Ba2Sr2PbGeS8 (Pm)

Ba2Sr2PbGeS8 was derived from BaSrGeS4 (P21/m) by replacing 50% of the Ge by Pb in an ordered pattern.

We optimised the atoms and lattice with plane-wave r2SCAN in VASP, keeping the symmetry. We then ran the hybrid HSE06 (VASP) on the result. For comparison we relaxed it with PBEsol (VASP).

Computing times, on virtual CPUs of a shared AMD EPYC server
Method | k-points | One run
r2SCAN (VASP) | 4×4×3 | 4.2 min on 8 CPUs
PBEsol (VASP) | 4×4×3 | 4.5 min on 4 CPUs
SCAN+rVV10 (VASP) | 4×4×3 | 6.3 min on 6 CPUs
mBJ (VASP) | 4×4×3 | 7.3 min on 4 CPUs
HSE06 (VASP) | 2×2×2 | 3.7 min on 16 CPUs
M11 (VASP) | 2×2×2 | 18 min on 16 CPUs
One run is the wall time to compute the 14-atom cell from scratch, at fixed geometry with those k-points, plus any analysis of its bands, orbitals and charges, which differs between methods.

A machine-learned potential finds that this structure, once disturbed, distorts and gains at least 9 meV per atom. Spin-orbit coupling is left out of the properties listed below, though the crystal holds Pb. The formation energy's elemental references include the S8 molecule. Optical values are for the mean permittivity over polarisations, from direct transitions, broadened by 0.1 eV or more, and lack excitons, local fields and phonons. They have a k-mesh of their own, which can leave them a few per cent off. The onset of absorption is not the band gap. In tests on known crystals, it was typically 23% too low in PBEsol and 8% too low in r2SCAN.

Band gap (eV): r2SCAN gives 1.69, HSE06 gives 2.34, PBEsol gives 1.20
Formation energy (eV/atom): r2SCAN gives −1.567, PBEsol gives −1.357
Volume per atom (Å³): r2SCAN gives 28.17, PBEsol gives 26.91
Onset of strong absorption (10 per μm), in eV: PBEsol gives 2.61

In r2SCAN the gap is direct; the valence edge is mainly S p; the conduction edge is mainly S p and Pb s. M11 typically makes a semiconductor's gap 4.2 eV too wide. The hybrid M11 in the program VASP disagrees on the band gap, giving 6.74 eV.

At 0 K, the machine-learned potential PET-OMat-S finds it unstable, with imaginary vibration at the zone centre (down to 58i cm⁻¹).

Monoclinic, Pm (No. 6), with a = 6.987 Å, b = 6.911 Å, c = 8.581 Å, β = 107.8°
S 1b (0.930, 1/2, 0.100), 1a (0.083, 0, 0.930), 1b (0.931, 1/2, 0.621), 1a (0.090, 0, 0.361), 2c (0.486, 0.247, 0.241), 2c (0.490, 0.230, 0.752)
Pb 1b (0.730, 1/2, 0.812)
Ge 1a (0.271, 0, 0.189)
Sr 1b (0.273, 1/2, 0.946), 1a (0.725, 0, 0.058)
Ba 1b (0.248, 1/2, 0.436), 1a (0.769, 0, 0.564)